Ca4Zn (I4/m)

This crystal was modelled from Sr4Zn (I4/m) by replacing Sr by Ca.

We optimised the atoms and lattice with plane-wave r2SCAN, keeping the symmetry. For comparison we relaxed it with the hybrid HSE06, PBEsol and the machine-learned potential PET-OMAD-S.

Computing times, on virtual CPUs of a shared Intel Xeon server
Method | k-points | One run
r2SCAN | 9×9×9 | 5.5 min on 2 CPUs
PBEsol | 9×9×9 | 84 s on 1 CPU
r2SCAN+SOC | 9×9×9 | 4.2 min on 2 CPUs
HSEsol | 7×7×7 | 2.2 min on 6 CPUs
HSE06 | 7×7×7 | 2.2 min on 6 CPUs
PET-OMAD-S | n/a | under 1 s on 1 CPU
One run is the wall time to compute the 5-atom cell from scratch, at fixed geometry with those k-points, plus any analysis of its bands, orbitals and charges, which differs between methods.

HSE06 tends to make a metal's bands too wide and its moments too large, so a GGA is often nearer to measurement. The density of states is a broadened average over interpolated bands, and can be 20% or more from the value at the Fermi level itself.

The crystal is tetragonal (I4/m). Its primitive cell in POSCAR format:
Ca4Zn
1.0
0 0 -3.801
4.8175 -4.8175 -1.9005
-4.8175 -4.8175 1.9005
Zn Ca
1 4
Direct
0 0 0
0.5667 0.1906 0.3241
0.4333 0.8094 0.6759
0.7574 0.6759 0.1906
0.2426 0.3241 0.8094

Property | r2SCAN | HSE06 | PBEsol | PET-OMAD-S
Formation energy (eV/atom) | −0.087 | −0.052 | −0.078 | −0.074
Volume per atom (Å³) | 35.29 | 36.47 | 33.55 | 33.61
Bulk modulus (GPa) | n/a | n/a | 22 | n/a
Density of states at E_F (states/eV per atom) | 0.87 | 0.91 | 0.99 | n/a
Shear modulus (GPa) | n/a | n/a | 10 | n/a
Debye temperature from elasticity (K) | n/a | n/a | 220 | n/a
Highest phonon at Γ (cm⁻¹) | 175 | 176 | 175 | 168

It has no band gap in r2SCAN, and the states at the Fermi level are mainly Ca d, Ca p and Ca s. It has none in HSEsol or HSE06 either.

At 0 K, r2SCAN finds no imaginary vibration at the zone centre, though PET-OMAD-S finds almost no stiffness against one strain.